Relaxed structures from a DFT study of Fe on Al's site in Al2O3 (R-3c)

They can include metastable forms and reference structures, such as a clean host or a free molecule. Learned potentials proposed many of the starting structures, and made any amorphous part.

A periodic cell (Al31FeO48, charge +3, atomic moments summing to 2 μB), relaxed in HSE06:
80
Lattice="-4.7595 -8.2436 0 -9.5189 0 0 -4.7595 -2.7479 -8.6638" pbc="T T T"
Al -14.278 -8.254 -8.42
Al -9.564 -8.233 -8.435
Al -7.132 -4.172 -8.438
Al -11.863 -4.123 -8.449
O -13.351 -9.643 -7.573
O -15.948 -8.377 -7.586
O -11.189 -8.38 -7.578
O -8.795 -6.777 -7.594
O -13.556 -6.74 -7.605
O -10.974 -5.494 -7.592
O -6.198 -5.506 -7.587
O -8.77 -4.257 -7.605
O -11.18 -2.628 -7.576
O -8.663 -9.666 -7.519
O -13.552 -4.166 -7.523
O -6.349 -2.677 -7.523
Al -11.893 -6.863 -6.753
Al -9.516 -2.805 -6.778
Al -7.153 -6.873 -6.742
Fe -4.77 -2.761 -6.664
Al -16.641 -9.594 -6.265
Al -11.941 -9.585 -6.253
Al -14.286 -5.566 -6.267
Al -9.512 -5.517 -6.266
O -10.26 -9.767 -5.401
O -15.032 -9.74 -5.369
O -12.645 -8.125 -5.416
O -7.873 -8.145 -5.425
O -15.206 -6.888 -5.417
O -10.447 -6.875 -5.417
O -12.637 -5.614 -5.434
O -7.857 -5.613 -5.427
O -10.231 -4.016 -5.439
O -5.445 -4.02 -5.407
O -8.039 -2.758 -5.439
O -12.84 -2.73 -5.41
Al -9.493 -8.203 -4.556
Al -11.879 -4.181 -4.61
Al -7.153 -4.141 -4.564
Al -14.272 -8.215 -4.529
Al -11.895 -6.878 -4.099
Al -7.133 -6.865 -4.096
Al -9.398 -2.74 -4.135
Al -4.751 -2.742 -3.971
O -11.13 -2.697 -3.452
O -10.96 -8.241 -3.264
O -6.402 -5.367 -3.276
O -11.173 -5.328 -3.251
O -8.587 -4.109 -3.252
O -8.769 -1.248 -3.255
O -6.206 -8.219 -3.232
O -13.534 -6.97 -3.237
O -8.778 -6.972 -3.245
O -3.795 -4.12 -3.228
O -6.414 -2.857 -3.244
O -4.008 -1.247 -3.244
Al -9.511 -5.483 -2.426
Al -4.788 -5.518 -2.416
Al -7.132 -1.357 -2.412
Al -2.379 -1.303 -2.373
Al -14.265 -8.241 -1.908
Al -9.514 -8.234 -1.92
Al -7.14 -4.098 -1.914
Al -11.977 -4.234 -1.831
O -12.621 -8.357 -1.064
O -7.852 -8.354 -1.05
O -5.507 -6.769 -1.067
O -10.233 -6.748 -1.092
O -8.082 -5.465 -1.087
O -10.286 -4.223 -1.135
O -5.484 -4.241 -1.095
O -3.082 -2.658 -1.128
O -7.88 -2.617 -1.065
O -10.435 -1.379 -1.082
O -5.671 -1.371 -1.09
O -12.856 -5.566 -1.032
Al -11.85 -6.903 -0.272
Al -7.164 -6.822 -0.291
Al -9.545 -2.786 -0.296
Al -4.757 -2.754 -0.254

A periodic cell (Al31FeO48, charge +2, atomic moments summing to 3.2 μB), relaxed in DD-RSH-CAM:
80
Lattice="-4.7595 -8.2436 0 -9.5189 0 0 -4.7595 -2.7479 -8.6638" pbc="T T T"
Al -11.745 -4.098 -8.508
Al -14.272 -8.245 -8.43
Al -9.532 -8.223 -8.442
Al -7.153 -4.147 -8.441
O -13.369 -9.596 -7.576
O -8.544 -9.568 -7.586
O -11.174 -8.358 -7.567
O -15.913 -8.308 -7.598
O -13.557 -6.702 -7.581
O -8.794 -6.75 -7.592
O -10.964 -5.483 -7.599
O -6.168 -5.47 -7.551
O -8.787 -4.242 -7.586
O -13.392 -4.15 -7.597
O -11.144 -2.606 -7.588
O -6.513 -2.627 -7.622
Al -11.889 -6.843 -6.757
Fe -4.883 -2.63 -6.762
Al -7.167 -6.846 -6.745
Al -9.501 -2.758 -6.742
Al -16.554 -9.513 -6.335
Al -9.52 -5.495 -6.26
Al -11.978 -9.565 -6.245
Al -14.357 -5.584 -6.163
O -12.657 -5.533 -5.482
O -14.99 -9.727 -5.418
O -10.298 -9.719 -5.365
O -12.653 -8.088 -5.408
O -7.872 -8.145 -5.43
O -15.234 -6.909 -5.381
O -10.464 -6.861 -5.415
O -7.863 -5.62 -5.425
O -10.237 -4.019 -5.414
O -5.455 -4.015 -5.38
O -8.062 -2.746 -5.416
O -12.674 -2.701 -5.336
Al -9.515 -8.237 -4.579
Al -7.176 -4.141 -4.561
Al -14.287 -8.261 -4.542
Al -11.823 -4.21 -4.507
Al -11.896 -6.921 -4.074
Al -7.145 -6.889 -4.074
Al -9.514 -2.753 -4.094
Al -4.835 -2.79 -3.987
O -8.795 -7.008 -3.254
O -11.18 -5.419 -3.252
O -8.608 -4.136 -3.253
O -3.828 -4.133 -3.25
O -11.172 -2.876 -3.257
O -4.016 -1.309 -3.296
O -10.969 -8.27 -3.242
O -6.213 -8.262 -3.232
O -13.549 -6.99 -3.245
O -6.418 -5.392 -3.249
O -6.448 -2.883 -3.232
O -8.799 -1.265 -3.247
Al -9.516 -5.515 -2.419
Al -4.765 -5.512 -2.409
Al -7.161 -1.389 -2.431
Al -2.385 -1.385 -2.418
Al -14.284 -8.251 -1.912
Al -9.514 -8.244 -1.933
Al -11.911 -4.138 -1.907
Al -7.144 -4.136 -1.917
O -12.617 -8.373 -1.064
O -7.864 -8.38 -1.108
O -10.241 -6.763 -1.095
O -5.486 -6.767 -1.071
O -12.827 -5.501 -1.09
O -8.073 -5.494 -1.079
O -10.255 -4.264 -1.101
O -5.483 -4.242 -1.092
O -7.859 -2.637 -1.083
O -3.086 -2.645 -1.085
O -5.644 -1.394 -1.112
O -10.399 -1.384 -1.029
Al -11.887 -6.857 -0.287
Al -7.159 -6.871 -0.266
Al -9.519 -2.825 -0.301
Al -4.731 -2.772 -0.249
